Relaxed structures: Ba4SbTe2I

In Ba4SbTe2I, every Sb atom was replaced by P, As or Bi. Each began in the structure of Ba4SbTe2I, and the atoms and the lattice relaxed within its symmetry.

Ba4SbTe2I (I4/mmm), relaxed in MS-PBEl (VASP):
{"group": "I4/mmm", "cell": {"a": 7.126, "c": 14.443}, "sites": [["Ba", "4c", 0, 0.5, 0], ["Ba", "4e", 0, 0, 0.2335], ["I", "2b", 0, 0, 0.5], ["Sb", "2a", 0, 0, 0], ["Te", "4d", 0, 0.5, 0.25]]}

Ba4PTe2I (I4/mmm), relaxed in PBEsol (our DFT code):
{"group": "I4/mmm", "cell": {"a": 6.828, "c": 13.833}, "sites": [["Ba", "4c", 0, 0.5, 0], ["Ba", "4e", 0, 0, 0.2222], ["I", "2b", 0, 0, 0.5], ["P", "2a", 0, 0, 0], ["Te", "4d", 0, 0.5, 0.25]]}

Ba4PTe2I (I4/mmm), relaxed in MS-PBEl (VASP):
{"group": "I4/mmm", "cell": {"a": 6.997, "c": 14.228}, "sites": [["Ba", "4c", 0, 0.5, 0], ["Ba", "4e", 0, 0, 0.2179], ["I", "2b", 0, 0, 0.5], ["P", "2a", 0, 0, 0], ["Te", "4d", 0, 0.5, 0.25]]}

Ba4AsTe2I (I4/mmm), relaxed in PBEsol (our DFT code):
{"group": "I4/mmm", "cell": {"a": 6.859, "c": 13.88}, "sites": [["As", "2a", 0, 0, 0], ["Ba", "4c", 0, 0.5, 0], ["Ba", "4e", 0, 0, 0.2269], ["I", "2b", 0, 0, 0.5], ["Te", "4d", 0, 0.5, 0.25]]}

Ba4AsTe2I (I4/mmm), relaxed in MS-PBEl (VASP):
{"group": "I4/mmm", "cell": {"a": 7.03, "c": 14.282}, "sites": [["As", "2a", 0, 0, 0], ["Ba", "4c", 0, 0.5, 0], ["Ba", "4e", 0, 0, 0.2226], ["I", "2b", 0, 0, 0.5], ["Te", "4d", 0, 0.5, 0.25]]}

Ba4BiTe2I (I4/mmm), relaxed in PBEsol (our DFT code):
{"group": "I4/mmm", "cell": {"a": 6.976, "c": 14.06}, "sites": [["Ba", "4c", 0, 0.5, 0], ["Ba", "4e", 0, 0, 0.2402], ["Bi", "2a", 0, 0, 0], ["I", "2b", 0, 0, 0.5], ["Te", "4d", 0, 0.5, 0.25]]}

Ba4BiTe2I (I4/mmm), relaxed in MS-PBEl (VASP):
{"group": "I4/mmm", "cell": {"a": 7.149, "c": 14.464}, "sites": [["Ba", "4c", 0, 0.5, 0], ["Ba", "4e", 0, 0, 0.2362], ["Bi", "2a", 0, 0, 0], ["I", "2b", 0, 0, 0.5], ["Te", "4d", 0, 0.5, 0.25]]}

Ba4AsTe2I (I4/mmm), held on the lattice of Ba4SbTe2I, relaxed in MS-PBEl (VASP):
{"group": "I4/mmm", "cell": {"a": 7.126, "c": 14.443}, "sites": [["As", "2a", 0, 0, 0], ["Ba", "4c", 0, 0.5, 0], ["Ba", "4e", 0, 0, 0.221], ["I", "2b", 0, 0, 0.5], ["Te", "4d", 0, 0.5, 0.25]]}
